Relaxed structures: Y6Al2O

In Y6Al2O, every O atom was replaced by C or N. Each began in the structure of Y6Al2O, and the atoms and the lattice relaxed within its symmetry.

Y6Al2O (Fm-3m), relaxed in optB88-vdW (VASP):
{"group": "Fm-3m", "cell": {"a": 9.529}, "sites": [["Al", "8c", 0.25, 0.25, 0.25], ["O", "4a", 0, 0, 0], ["Y", "24e", 0, 0, 0.2476]]}

Y6Al2O (Fm-3m), relaxed in MS-B86bl (VASP):
{"group": "Fm-3m", "cell": {"a": 9.615}, "sites": [["Al", "8c", 0.25, 0.25, 0.25], ["O", "4a", 0, 0, 0], ["Y", "24e", 0, 0, 0.2467]]}

Y6Al2O (Fm-3m), relaxed in LAK (VASP):
{"group": "Fm-3m", "cell": {"a": 9.672}, "sites": [["Al", "8c", 0.25, 0.25, 0.25], ["O", "4a", 0, 0, 0], ["Y", "24e", 0, 0, 0.2473]]}

Y6Al2C (Fm-3m), relaxed in optB88-vdW (VASP):
{"group": "Fm-3m", "cell": {"a": 9.656}, "sites": [["Al", "8c", 0.25, 0.25, 0.25], ["C", "4a", 0, 0, 0], ["Y", "24e", 0, 0, 0.2468]]}

Y6Al2C (Fm-3m), relaxed in MS-B86bl (VASP):
{"group": "Fm-3m", "cell": {"a": 9.749}, "sites": [["Al", "8c", 0.25, 0.25, 0.25], ["C", "4a", 0, 0, 0], ["Y", "24e", 0, 0, 0.2454]]}

Y6Al2C (Fm-3m), relaxed in LAK (VASP):
{"group": "Fm-3m", "cell": {"a": 9.787}, "sites": [["Al", "8c", 0.25, 0.25, 0.25], ["C", "4a", 0, 0, 0], ["Y", "24e", 0, 0, 0.2456]]}

Y6Al2N (Fm-3m), relaxed in optB88-vdW (VASP):
{"group": "Fm-3m", "cell": {"a": 9.561}, "sites": [["Al", "8c", 0.25, 0.25, 0.25], ["N", "4a", 0, 0, 0], ["Y", "24e", 0, 0, 0.2456]]}

Y6Al2N (Fm-3m), relaxed in MS-B86bl (VASP):
{"group": "Fm-3m", "cell": {"a": 9.648}, "sites": [["Al", "8c", 0.25, 0.25, 0.25], ["N", "4a", 0, 0, 0], ["Y", "24e", 0, 0, 0.2443]]}

Y6Al2N (Fm-3m), relaxed in LAK (VASP):
{"group": "Fm-3m", "cell": {"a": 9.7}, "sites": [["Al", "8c", 0.25, 0.25, 0.25], ["N", "4a", 0, 0, 0], ["Y", "24e", 0, 0, 0.245]]}

Y6Al2C (Fm-3m), held on the lattice of Y6Al2O, relaxed in optB88-vdW (VASP):
{"group": "Fm-3m", "cell": {"a": 9.529}, "sites": [["Al", "8c", 0.25, 0.25, 0.25], ["C", "4a", 0, 0, 0], ["Y", "24e", 0, 0, 0.2479]]}

Y6Al2C (Fm-3m), held on the lattice of Y6Al2O, relaxed in MS-B86bl (VASP):
{"group": "Fm-3m", "cell": {"a": 9.615}, "sites": [["Al", "8c", 0.25, 0.25, 0.25], ["C", "4a", 0, 0, 0], ["Y", "24e", 0, 0, 0.2466]]}

Y6Al2C (Fm-3m), held on the lattice of Y6Al2O, relaxed in LAK (VASP):
{"group": "Fm-3m", "cell": {"a": 9.672}, "sites": [["Al", "8c", 0.25, 0.25, 0.25], ["C", "4a", 0, 0, 0], ["Y", "24e", 0, 0, 0.2466]]}
